Relaxed structures: K2SrBe2F8

In K2SrBe2F8, one Be atom in 8 was replaced by Li, B or Al. All runs used one cell of 52 atoms, in which the atoms and the lattice relaxed.

K2SrBe2F8 (R-3m), relaxed in r2SCAN:
{"group": "R-3m", "cell": {"a": 5.368, "c": 20.432}, "sites": [["Be", "6c", 0, 0, 0.4024], ["F", "6c", 0, 0, 0.327], ["F", "18h", 0.018, 0.509, 0.2397], ["K", "6c", 0, 0, 0.2016], ["Sr", "3a", 0, 0, 0]]}

K2SrBe2F8 (R-3m), relaxed in r2SCAN+rVV10:
{"group": "R-3m", "cell": {"a": 5.327, "c": 20.313}, "sites": [["Be", "6c", 0, 0, 0.4029], ["F", "6c", 0, 0, 0.327], ["F", "18h", 0.0165, 0.5083, 0.239], ["K", "6c", 0, 0, 0.2014], ["Sr", "3a", 0, 0, 0]]}

Li substituting for Be in K2SrBe2F8 (R-3m), 1 in 8, spin-polarized, relaxed in r2SCAN:
{"group": "R3m", "cell": {"a": 10.781, "c": 20.569}, "sites": [["Be", "3a", 0, 0, 0.5996], ["Be", "9b", 0.168, 0.3361, 0.7347], ["Be", "9b", 0.1686, 0.3372, 0.9302], ["F", "3a", 0, 0, 0.3195], ["F", "3a", 0, 0, 0.6744], ["F", "9b", 0.0888, 0.1775, 0.9092], ["F", "9b", 0.0902, 0.1804, 0.4318], ["F", "9b", 0.1576, 0.0788, 0.5754], ["F", "9b", 0.1723, 0.3447, 0.6601], ["F", "9b", 0.1741, 0.3482, 0.0055], ["F", "9b", 0.175, 0.0875, 0.0941], ["F", "18c", 0.0108, 0.2541, 0.7584], ["F", "18c", 0.0879, 0.4122, 0.9047], ["K", "3a", 0, 0, 0.1972], ["K", "3a", 0, 0, 0.7978], ["K", "9b", 0.1681, 0.3363, 0.5365], ["K", "9b", 0.169, 0.338, 0.1319], ["Li", "3a", 0, 0, 0.4057], ["Sr", "3a", 0, 0, 0.0004], ["Sr", "9b", 0.0065, 0.5032, 0.9996]]}

Li substituting for Be in K2SrBe2F8 (R-3m), 1 in 8, spin-polarized, relaxed in PBEsol:
{"group": "R3m", "cell": {"a": 10.823, "c": 20.625}, "sites": [["Be", "3a", 0, 0, 0.6049], ["Be", "9b", 0.1688, 0.3375, 0.929], ["Be", "9b", 0.1724, 0.3448, 0.7318], ["F", "3a", 0, 0, 0.3229], ["F", "3a", 0, 0, 0.6791], ["F", "9b", 0.0892, 0.1784, 0.9085], ["F", "9b", 0.0902, 0.1805, 0.4364], ["F", "9b", 0.1589, 0.0795, 0.5823], ["F", "9b", 0.1733, 0.0866, 0.0986], ["F", "9b", 0.1792, 0.3584, 0.0043], ["F", "9b", 0.1902, 0.3803, 0.6589], ["F", "18c", 0.0121, 0.2572, 0.7508], ["F", "18c", 0.0877, 0.4123, 0.9033], ["K", "3a", 0, 0, 0.1993], ["K", "3a", 0, 0, 0.7973], ["K", "9b", 0.1673, 0.3345, 0.5391], ["K", "9b", 0.1683, 0.3365, 0.1313], ["Li", "3a", 0, 0, 0.4107], ["Sr", "3a", 0, 0, 0.0002], ["Sr", "9b", 0.0296, 0.5148, 0.0002]]}

Li substituting for Be in K2SrBe2F8 (R-3m), 1 in 8, spin-polarized, relaxed in r2SCAN+rVV10:
{"group": "R3m", "cell": {"a": 10.693, "c": 20.456}, "sites": [["Be", "3a", 0, 0, 0.5989], ["Be", "9b", 0.1676, 0.3352, 0.7353], ["Be", "9b", 0.1685, 0.3369, 0.9298], ["F", "3a", 0, 0, 0.3189], ["F", "3a", 0, 0, 0.6742], ["F", "9b", 0.0882, 0.1764, 0.9084], ["F", "9b", 0.0901, 0.1801, 0.4321], ["F", "9b", 0.1584, 0.0792, 0.5745], ["F", "9b", 0.1711, 0.3421, 0.6602], ["F", "9b", 0.1734, 0.3469, 0.0056], ["F", "9b", 0.1746, 0.0873, 0.0943], ["F", "18c", 0.0097, 0.2533, 0.7595], ["F", "18c", 0.0874, 0.4125, 0.9042], ["K", "3a", 0, 0, 0.1971], ["K", "3a", 0, 0, 0.7983], ["K", "9b", 0.1682, 0.3365, 0.5364], ["K", "9b", 0.1689, 0.3379, 0.132], ["Li", "3a", 0, 0, 0.405], ["Sr", "3a", 0, 0, 0.0005], ["Sr", "9b", 0.0057, 0.5028, 0.9995]]}

B substituting for Be in K2SrBe2F8 (R-3m), 1 in 8, relaxed in r2SCAN:
{"group": "R3m", "cell": {"a": 10.832, "c": 20.668}, "sites": [["B", "3a", 0, 0, 0.9014], ["Be", "3a", 0, 0, 0.0871], ["Be", "9b", 0.0043, 0.5022, 0.9031], ["Be", "9b", 0.008, 0.504, 0.1009], ["F", "3a", 0, 0, 0.1634], ["F", "3a", 0, 0, 0.8342], ["F", "9b", 0.0237, 0.5119, 0.8283], ["F", "9b", 0.0365, 0.5183, 0.1741], ["F", "9b", 0.0709, 0.1418, 0.9243], ["F", "9b", 0.0875, 0.1749, 0.402], ["F", "9b", 0.1562, 0.0781, 0.0637], ["F", "9b", 0.1799, 0.0899, 0.5915], ["F", "18c", 0.0078, 0.2527, 0.2619], ["F", "18c", 0.0873, 0.4098, 0.4132], ["K", "3a", 0, 0, 0.2985], ["K", "3a", 0, 0, 0.7082], ["K", "9b", 0.0136, 0.5068, 0.2979], ["K", "9b", 0.1701, 0.3401, 0.0359], ["Sr", "3a", 0, 0, 0.4994], ["Sr", "9b", 0.1824, 0.3648, 0.8306]]}

B substituting for Be in K2SrBe2F8 (R-3m), 1 in 8, relaxed in PBEsol:
{"group": "R3m", "cell": {"a": 10.859, "c": 20.741}, "sites": [["B", "3a", 0, 0, 0.3999], ["Be", "3a", 0, 0, 0.5862], ["Be", "9b", 0.0057, 0.5028, 0.4025], ["Be", "9b", 0.0095, 0.5047, 0.6023], ["F", "3a", 0, 0, 0.3328], ["F", "3a", 0, 0, 0.6626], ["F", "9b", 0.0283, 0.5141, 0.3278], ["F", "9b", 0.0432, 0.5216, 0.675], ["F", "9b", 0.071, 0.1421, 0.4226], ["F", "9b", 0.0872, 0.1745, 0.9021], ["F", "9b", 0.1566, 0.0783, 0.5632], ["F", "9b", 0.1808, 0.0904, 0.0905], ["F", "18c", 0.0069, 0.2515, 0.7613], ["F", "18c", 0.0869, 0.4096, 0.9156], ["K", "3a", 0, 0, 0.2101], ["K", "3a", 0, 0, 0.7986], ["K", "9b", 0.0137, 0.5069, 0.7966], ["K", "9b", 0.1709, 0.3417, 0.5367], ["Sr", "3a", 0, 0, 0.9998], ["Sr", "9b", 0.1847, 0.3693, 0.3301]]}

B substituting for Be in K2SrBe2F8 (R-3m), 1 in 8, relaxed in r2SCAN+rVV10:
{"group": "R3m", "cell": {"a": 10.746, "c": 20.483}, "sites": [["B", "3a", 0, 0, 0.402], ["Be", "3a", 0, 0, 0.5877], ["Be", "9b", 0.0033, 0.5017, 0.4037], ["Be", "9b", 0.0067, 0.5034, 0.5999], ["F", "3a", 0, 0, 0.334], ["F", "3a", 0, 0, 0.6646], ["F", "9b", 0.021, 0.5105, 0.3283], ["F", "9b", 0.0322, 0.5161, 0.6741], ["F", "9b", 0.0714, 0.1429, 0.4252], ["F", "9b", 0.0872, 0.1744, 0.9018], ["F", "9b", 0.1569, 0.0785, 0.5638], ["F", "9b", 0.1781, 0.0891, 0.0927], ["F", "18c", 0.0073, 0.2531, 0.7627], ["F", "18c", 0.0871, 0.4107, 0.9113], ["K", "3a", 0, 0, 0.2063], ["K", "3a", 0, 0, 0.7982], ["K", "9b", 0.0127, 0.5063, 0.7986], ["K", "9b", 0.1696, 0.3393, 0.5357], ["Sr", "3a", 0, 0, 0.9992], ["Sr", "9b", 0.181, 0.362, 0.3309]]}

Al substituting for Be in K2SrBe2F8 (R-3m), 1 in 8, relaxed in r2SCAN:
{"group": "R3m", "cell": {"a": 10.896, "c": 20.597}, "sites": [["Al", "3a", 0, 0, 0.9014], ["Be", "3a", 0, 0, 0.0885], ["Be", "9b", 0.0044, 0.5022, 0.9028], ["Be", "9b", 0.0091, 0.5046, 0.1007], ["F", "3a", 0, 0, 0.1651], ["F", "3a", 0, 0, 0.8197], ["F", "9b", 0.0225, 0.5112, 0.8278], ["F", "9b", 0.0405, 0.5203, 0.1741], ["F", "9b", 0.0853, 0.1707, 0.9295], ["F", "9b", 0.0871, 0.1743, 0.4016], ["F", "9b", 0.1555, 0.0778, 0.0653], ["F", "9b", 0.1801, 0.0901, 0.5913], ["F", "18c", 0.0097, 0.2525, 0.2617], ["F", "18c", 0.0859, 0.4072, 0.4131], ["K", "3a", 0, 0, 0.298], ["K", "3a", 0, 0, 0.7008], ["K", "9b", 0.0147, 0.5073, 0.2991], ["K", "9b", 0.1708, 0.3417, 0.0359], ["Sr", "3a", 0, 0, 0.4989], ["Sr", "9b", 0.1818, 0.3636, 0.8313]]}

Al substituting for Be in K2SrBe2F8 (R-3m), 1 in 8, relaxed in PBEsol:
{"group": "R3m", "cell": {"a": 10.929, "c": 20.587}, "sites": [["Al", "3a", 0, 0, 0.9014], ["Be", "3a", 0, 0, 0.0881], ["Be", "9b", 0.0054, 0.5027, 0.9023], ["Be", "9b", 0.01, 0.505, 0.1018], ["F", "3a", 0, 0, 0.165], ["F", "3a", 0, 0, 0.8193], ["F", "9b", 0.0258, 0.5129, 0.8273], ["F", "9b", 0.044, 0.522, 0.1751], ["F", "9b", 0.0868, 0.1735, 0.9269], ["F", "9b", 0.0869, 0.1738, 0.402], ["F", "9b", 0.1559, 0.0779, 0.0651], ["F", "9b", 0.1807, 0.0904, 0.5907], ["F", "18c", 0.0092, 0.2515, 0.2614], ["F", "18c", 0.0857, 0.4069, 0.4148], ["K", "3a", 0, 0, 0.298], ["K", "3a", 0, 0, 0.7018], ["K", "9b", 0.0151, 0.5076, 0.2983], ["K", "9b", 0.1711, 0.3421, 0.0361], ["Sr", "3a", 0, 0, 0.4992], ["Sr", "9b", 0.1831, 0.3663, 0.8311]]}

Al substituting for Be in K2SrBe2F8 (R-3m), 1 in 8, relaxed in r2SCAN+rVV10:
{"group": "R3m", "cell": {"a": 10.803, "c": 20.464}, "sites": [["Al", "3a", 0, 0, 0.9009], ["Be", "3a", 0, 0, 0.0887], ["Be", "9b", 0.0038, 0.5019, 0.9034], ["Be", "9b", 0.008, 0.504, 0.0999], ["F", "3a", 0, 0, 0.1657], ["F", "3a", 0, 0, 0.8186], ["F", "9b", 0.0216, 0.5108, 0.8279], ["F", "9b", 0.0378, 0.5189, 0.1741], ["F", "9b", 0.0852, 0.1704, 0.9312], ["F", "9b", 0.0869, 0.1738, 0.4013], ["F", "9b", 0.1563, 0.0782, 0.0652], ["F", "9b", 0.1786, 0.0893, 0.5918], ["F", "18c", 0.0091, 0.2527, 0.2624], ["F", "18c", 0.0857, 0.4081, 0.4117], ["K", "3a", 0, 0, 0.2978], ["K", "3a", 0, 0, 0.6995], ["K", "9b", 0.0137, 0.5069, 0.2996], ["K", "9b", 0.1706, 0.3412, 0.0359], ["Sr", "3a", 0, 0, 0.4986], ["Sr", "9b", 0.1809, 0.3618, 0.8315]]}
